Cubic Th3ScAs4 from first principles

Th3ScAs4 was derived from ThAs (Fm-3m) by replacing 25% of the Th by Sc in an ordered pattern.

We optimised the atoms and lattice with plane-wave r2SCAN in our DFT code, keeping the symmetry. We then ran all-electron LDA (VWN) (FLEUR) on the result. For comparison we relaxed it with PBEsol (our DFT code) and the machine-learned potential PET-MAD-S 1.6.

Computing times, on virtual CPUs of a shared Intel Xeon (Granite Rapids) server
Method | k-points | One run
r2SCAN (our DFT code) | 6×6×6 | 1.8 min on 1 CPU
r2SCAN (VASP) | 6×6×6 | not given
PBEsol (our DFT code) | 6×6×6 | 57 s on 1 CPU
LDA (VWN) (FLEUR) | 6×6×6 | not given
SCAN (VASP) | 6×6×6 | not given
PET-MAD-S 1.6 | n/a | under 1 s on 1 CPU
One run is the wall time to compute the 8-atom cell from scratch, at fixed geometry with those k-points, plus any analysis of its bands, orbitals and charges, which differs between methods.

The density of states is a broadened average over interpolated bands, and can be 20% or more from the value at the Fermi level itself.

The crystal is cubic (Pm-3m). Its primitive cell in POSCAR format:
Th3ScAs4
1.0
0 -5.9331 0
-5.9331 0 0
0 0 -5.9331
As Sc Th
4 1 3
Direct
0 0 0
0 0.5 0.5
0.5 0 0.5
0.5 0.5 0
0.5 0.5 0.5
0.5 0 0
0 0.5 0
0 0 0.5

At 0 K, r2SCAN finds no imaginary vibration at the zone centre.

Property | r2SCAN | PBEsol | PET-MAD-S 1.6 | LDA (VWN)
Formation energy (eV/atom) | −1.547 | −1.324 | −1.531 | n/a
Volume per atom (Å³) | 26.11 | 25.26 | 25.89 | n/a
Bulk modulus (GPa) | n/a | 103 | 92 | n/a
Density of states within 0.4 eV of E_F (states/eV per atom) | 0.56 | 0.58 | n/a | 0.61
Shear modulus (GPa) | n/a | 50 | 56 | n/a
Debye temperature from elasticity (K) | n/a | 274 | 289 | n/a

It has no band gap in r2SCAN, and the states at the Fermi level are mainly Th d and Th f.